Computed properties of NbPd6Al (P4/mmm)

NbPd6Al was built from TaPt6Al (P4/mmm) by replacing Pt by Pd, then replacing Ta by Nb.

How was it computed?
Our DFT code relaxed the cell in r2SCAN, with our DFT code's soft PAW datasets, plane waves to 500 eV, Gaussian smearing of 0.1 eV. A copy was also relaxed with the hybrid HSE06 (our DFT code) and PBEsol (our DFT code).

Computing times, on virtual CPUs of a shared Intel Xeon server
Method | k-points | One run
r2SCAN (our DFT code) | 9×9×5 | 2.6 min on 1 CPU
PBEsol (our DFT code) | 9×9×5 | 91 s on 1 CPU
MN15-L (VASP) | 9×9×5 | not given
r2SCAN+SOC (VASP) | 9×9×5 | not given
r2SCAN+D3(BJ) (our DFT code) | 9×9×5 | 90 s on 1 CPU
HSE06 (our DFT code) | 7×7×4 | 2 min on 4 CPUs
One run is the wall time to compute the 8-atom cell from scratch, at fixed geometry with those k-points, plus any analysis of its bands, orbitals and charges, which differs between methods.

HSE06 tends to make a metal's bands too wide and its moments too large, so a GGA is often nearer to measurement. The density of states is a broadened average over interpolated bands, and can be 20% or more from the value at the Fermi level itself.

What does the calculation predict?
Formation energy (eV/atom): r2SCAN gives −0.564, HSE06 gives −0.700, PBEsol gives −0.588
Volume per atom (Å³): r2SCAN gives 14.88, HSE06 gives 14.80, PBEsol gives 14.61
Bulk modulus (GPa): PBEsol gives 208
Density of states at E_F (states/eV per atom): r2SCAN gives 0.23, HSE06 gives 0.16, PBEsol gives 0.20
Shear modulus (GPa): PBEsol gives 96
Debye temperature from elasticity (K): PBEsol gives 406

It has no band gap in r2SCAN, and the states at the Fermi level are mainly Nb d and Pd d. It has none in HSE06 either. The machine-learned potential SevenNet-l3i5 disagrees on the shear modulus, giving 55 GPa.

What is known of its stability?
At 0 K, r2SCAN finds no imaginary vibration at the zone centre.

Where are the atoms?
The crystal is tetragonal (P4/mmm). Its primitive cell in JSON:
{"lattice_angstrom": [[3.9099, 0.0, 0.0], [0.0, 3.9099, 0.0], [0.0, 0.0, 7.7855]], "species": ["Al", "Nb", "Pd", "Pd", "Pd", "Pd", "Pd", "Pd"], "fractional": [[0.0, 0.0, 0.5], [0.0, 0.0, 0.0], [0.5, 0.5, 0.0], [0.5, 0.5, 0.5], [0.0, 0.5, 0.2493], [0.0, 0.5, 0.7507], [0.5, 0.0, 0.2493], [0.5, 0.0, 0.7507]]}